Relaxed structures: MgCd3Te4

A uniaxial stress strained MgCd3Te4 along [1-100]. Positive strain is tensile. The atoms and the rest of the lattice relaxed, so that the only stress is the imposed one.

MgCd3Te4 (P3m1), relaxed in HSE06:
{"group": "P3m1", "cell": {"a": 4.623, "c": 15.115}, "sites": [["Cd", "1b", "1/3", "2/3", 0.5002], ["Cd", "1c", "2/3", "1/3", 0.2485], ["Cd", "1c", "2/3", "1/3", 0.7524], ["Mg", "1b", "1/3", "2/3", 0.9987], ["Te", "1b", "1/3", "2/3", 0.1844], ["Te", "1b", "1/3", "2/3", 0.6885], ["Te", "1c", "2/3", "1/3", 0.4367], ["Te", "1c", "2/3", "1/3", 0.9407]]}

MgCd3Te4 (P3m1), -1% uniaxial strain along [1-100], relaxed in HSE06:
{"group": "Cm", "cell": {"a": 7.927, "b": 4.644, "c": 15.146, "beta": 90.0}, "sites": [["Cd", "2a", 0.1663, 0.5, 0.7526], ["Cd", "2a", 0.1664, 0.5, 0.2488], ["Cd", "2a", 0.3337, 0, 0.5004], ["Mg", "2a", 0.3337, 0, 0.9989], ["Te", "2a", 0.1689, 0.5, 0.9404], ["Te", "2a", 0.169, 0.5, 0.4365], ["Te", "2a", 0.3309, 0, 0.6883], ["Te", "2a", 0.331, 0, 0.1842]]}

MgCd3Te4 (P3m1), -1% uniaxial strain along [1-100], relaxed in PBEsol:
{"group": "Cm", "cell": {"a": 7.851, "b": 4.6, "c": 15.006, "beta": 90.0}, "sites": [["Cd", "2a", 0.1661, 0.5, 0.7518], ["Cd", "2a", 0.1662, 0.5, 0.2496], ["Cd", "2a", 0.3339, 0, 0.5004], ["Mg", "2a", 0.3339, 0, 0.9989], ["Te", "2a", 0.1693, 0.5, 0.4369], ["Te", "2a", 0.1693, 0.5, 0.9392], ["Te", "2a", 0.3307, 0, 0.6879], ["Te", "2a", 0.3307, 0, 0.1853]]}

MgCd3Te4 (P3m1), -1% uniaxial strain along [1-100], relaxed in r2SCAN:
{"group": "Cm", "cell": {"a": 7.921, "b": 4.641, "c": 15.146, "beta": 90.0}, "sites": [["Cd", "2a", 0.1661, 0.5, 0.7526], ["Cd", "2a", 0.1663, 0.5, 0.249], ["Cd", "2a", 0.3339, 0, 0.5005], ["Mg", "2a", 0.3338, 0, 0.9988], ["Te", "2a", 0.1691, 0.5, 0.9403], ["Te", "2a", 0.1693, 0.5, 0.4365], ["Te", "2a", 0.3307, 0, 0.6881], ["Te", "2a", 0.3309, 0, 0.1841]]}

MgCd3Te4 (P3m1), +1% uniaxial strain along [1-100], relaxed in HSE06:
{"group": "Cm", "cell": {"a": 8.087, "b": 4.603, "c": 15.082, "beta": 90.0}, "sites": [["Cd", "2a", 0.167, 0.5, 0.4999], ["Cd", "2a", 0.3329, 0, 0.7522], ["Cd", "2a", 0.3331, 0, 0.2483], ["Mg", "2a", 0.167, 0.5, 0.9984], ["Te", "2a", 0.1644, 0.5, 0.6887], ["Te", "2a", 0.1645, 0.5, 0.1846], ["Te", "2a", 0.3354, 0, 0.9409], ["Te", "2a", 0.3356, 0, 0.4369]]}

MgCd3Te4 (P3m1), +1% uniaxial strain along [1-100], relaxed in PBEsol:
{"group": "Cm", "cell": {"a": 8.01, "b": 4.558, "c": 14.941, "beta": 90.0}, "sites": [["Cd", "2a", 0.1671, 0.5, 0.4999], ["Cd", "2a", 0.3328, 0, 0.7514], ["Cd", "2a", 0.3329, 0, 0.249], ["Mg", "2a", 0.1672, 0.5, 0.9985], ["Te", "2a", 0.1642, 0.5, 0.6884], ["Te", "2a", 0.1643, 0.5, 0.1857], ["Te", "2a", 0.3358, 0, 0.4374], ["Te", "2a", 0.3358, 0, 0.9398]]}

MgCd3Te4 (P3m1), +1% uniaxial strain along [1-100], relaxed in r2SCAN:
{"group": "Cm", "cell": {"a": 8.081, "b": 4.598, "c": 15.083, "beta": 90.0}, "sites": [["Cd", "2a", 0.1672, 0.5, 0.5], ["Cd", "2a", 0.3328, 0, 0.7522], ["Cd", "2a", 0.333, 0, 0.2485], ["Mg", "2a", 0.167, 0.5, 0.9984], ["Te", "2a", 0.1642, 0.5, 0.6886], ["Te", "2a", 0.1644, 0.5, 0.1846], ["Te", "2a", 0.3356, 0, 0.9408], ["Te", "2a", 0.3358, 0, 0.437]]}

MgCd3Te4 (P3m1), +2% uniaxial strain along [1-100], relaxed in HSE06:
{"group": "Cm", "cell": {"a": 8.167, "b": 4.584, "c": 15.047, "beta": 90.0}, "sites": [["Cd", "2a", 0.1674, 0.5, 0.4997], ["Cd", "2a", 0.3326, 0, 0.7519], ["Cd", "2a", 0.3329, 0, 0.248], ["Mg", "2a", 0.1673, 0.5, 0.9982], ["Te", "2a", 0.1623, 0.5, 0.689], ["Te", "2a", 0.1626, 0.5, 0.1848], ["Te", "2a", 0.3374, 0, 0.9412], ["Te", "2a", 0.3376, 0, 0.4372]]}

MgCd3Te4 (P3m1), +2% uniaxial strain along [1-100], relaxed in PBEsol:
{"group": "Cm", "cell": {"a": 8.089, "b": 4.538, "c": 14.904, "beta": 90.0}, "sites": [["Cd", "2a", 0.1676, 0.5, 0.4996], ["Cd", "2a", 0.3323, 0, 0.7512], ["Cd", "2a", 0.3325, 0, 0.2487], ["Mg", "2a", 0.1676, 0.5, 0.9982], ["Te", "2a", 0.1619, 0.5, 0.6886], ["Te", "2a", 0.162, 0.5, 0.186], ["Te", "2a", 0.338, 0, 0.4376], ["Te", "2a", 0.338, 0, 0.9401]]}

MgCd3Te4 (P3m1), +2% uniaxial strain along [1-100], relaxed in r2SCAN:
{"group": "Cm", "cell": {"a": 8.161, "b": 4.579, "c": 15.047, "beta": 90.0}, "sites": [["Cd", "2a", 0.1676, 0.5, 0.4997], ["Cd", "2a", 0.3324, 0, 0.752], ["Cd", "2a", 0.3327, 0, 0.2482], ["Mg", "2a", 0.1674, 0.5, 0.9982], ["Te", "2a", 0.162, 0.5, 0.6889], ["Te", "2a", 0.1623, 0.5, 0.1848], ["Te", "2a", 0.3376, 0, 0.9411], ["Te", "2a", 0.338, 0, 0.4372]]}

MgCd3Te4 (P3m1), +2% uniaxial strain along [1-100], other dimensions held, relaxed in HSE06:
{"group": "Cm", "cell": {"a": 8.167, "b": 4.623, "c": 15.116, "beta": 90.0}, "sites": [["Cd", "2a", 0.1671, 0.5, 0.5003], ["Cd", "2a", 0.3328, 0, 0.2481], ["Cd", "2a", 0.333, 0, 0.7519], ["Mg", "2a", 0.1671, 0.5, 0.0017], ["Te", "2a", 0.1637, 0.5, 0.3111], ["Te", "2a", 0.1638, 0.5, 0.815], ["Te", "2a", 0.3361, 0, 0.059], ["Te", "2a", 0.3363, 0, 0.5628]]}

MgCd3Te4 (P3m1), +2% uniaxial strain along [1-100], other dimensions held, relaxed in PBEsol:
{"group": "Cm", "cell": {"a": 8.089, "b": 4.579, "c": 14.975, "beta": 90.0}, "sites": [["Cd", "2a", 0.1673, 0.5, 0.5004], ["Cd", "2a", 0.3326, 0, 0.2489], ["Cd", "2a", 0.3328, 0, 0.7512], ["Mg", "2a", 0.1673, 0.5, 0.0017], ["Te", "2a", 0.1634, 0.5, 0.3114], ["Te", "2a", 0.1635, 0.5, 0.8139], ["Te", "2a", 0.3365, 0, 0.0601], ["Te", "2a", 0.3365, 0, 0.5624]]}

MgCd3Te4 (P3m1), +2% uniaxial strain along [1-100], other dimensions held, relaxed in r2SCAN:
{"group": "Cm", "cell": {"a": 8.161, "b": 4.619, "c": 15.117, "beta": 90.0}, "sites": [["Cd", "2a", 0.1673, 0.5, 0.5003], ["Cd", "2a", 0.3327, 0, 0.2481], ["Cd", "2a", 0.3329, 0, 0.7517], ["Mg", "2a", 0.1671, 0.5, 0.0018], ["Te", "2a", 0.1635, 0.5, 0.3112], ["Te", "2a", 0.1637, 0.5, 0.815], ["Te", "2a", 0.3362, 0, 0.059], ["Te", "2a", 0.3365, 0, 0.5628]]}
